Relaxed structures: In2PAs

Biaxial strain was applied to In2PAs in the (100) plane. Positive strain is tensile. Indices refer to the conventional cell of the ordered crystal (P-4m2). On the cubic axes of the simpler crystal in which P and As aren't told apart, (100) is of the type {110}. The atoms and the rest of the lattice relaxed, so that the only stress is the imposed one.

In2PAs (P-4m2), -2% biaxial strain in the (100) plane, relaxed in LDA (VASP):
{"group": "Pmm2", "cell": {"a": 4.113, "b": 4.262, "c": 5.811}, "sites": [["As", "1d", 0.5, 0.5, 0.9966], ["In", "1b", 0, 0.5, 0.2617], ["In", "1c", 0.5, 0, 0.745], ["P", "1a", 0, 0, 0.4967]]}

In2PAs (P-4m2), -1% biaxial strain in the (100) plane, relaxed in LDA (VASP):
{"group": "Pmm2", "cell": {"a": 4.155, "b": 4.228, "c": 5.87}, "sites": [["As", "1d", 0.5, 0.5, 0.9984], ["In", "1b", 0, 0.5, 0.2598], ["In", "1c", 0.5, 0, 0.7433], ["P", "1a", 0, 0, 0.4985]]}

In2PAs (P-4m2), +1% biaxial strain in the (100) plane, relaxed in LDA (VASP):
{"group": "Pmm2", "cell": {"a": 4.168, "b": 4.239, "c": 5.989}, "sites": [["As", "1d", 0.5, 0.5, 0.9985], ["In", "1b", 0, 0.5, 0.2596], ["In", "1c", 0.5, 0, 0.7433], ["P", "1a", 0, 0, 0.4986]]}

In2PAs (P-4m2), +2% biaxial strain in the (100) plane, relaxed in LDA (VASP):
{"group": "Pmm2", "cell": {"a": 4.141, "b": 4.281, "c": 6.048}, "sites": [["As", "1d", 0.5, 0.5, 0.9972], ["In", "1b", 0, 0.5, 0.2607], ["In", "1c", 0.5, 0, 0.7447], ["P", "1a", 0, 0, 0.4974]]}

In2PAs (P-4m2), +2% biaxial strain in the (100) plane, other dimensions held, relaxed in LDA (VASP):
{"group": "Pmm2", "cell": {"a": 4.197, "b": 4.281, "c": 6.048}, "sites": [["As", "1d", 0.5, 0.5, 0.9983], ["In", "1b", 0, 0.5, 0.2596], ["In", "1c", 0.5, 0, 0.7436], ["P", "1a", 0, 0, 0.4985]]}
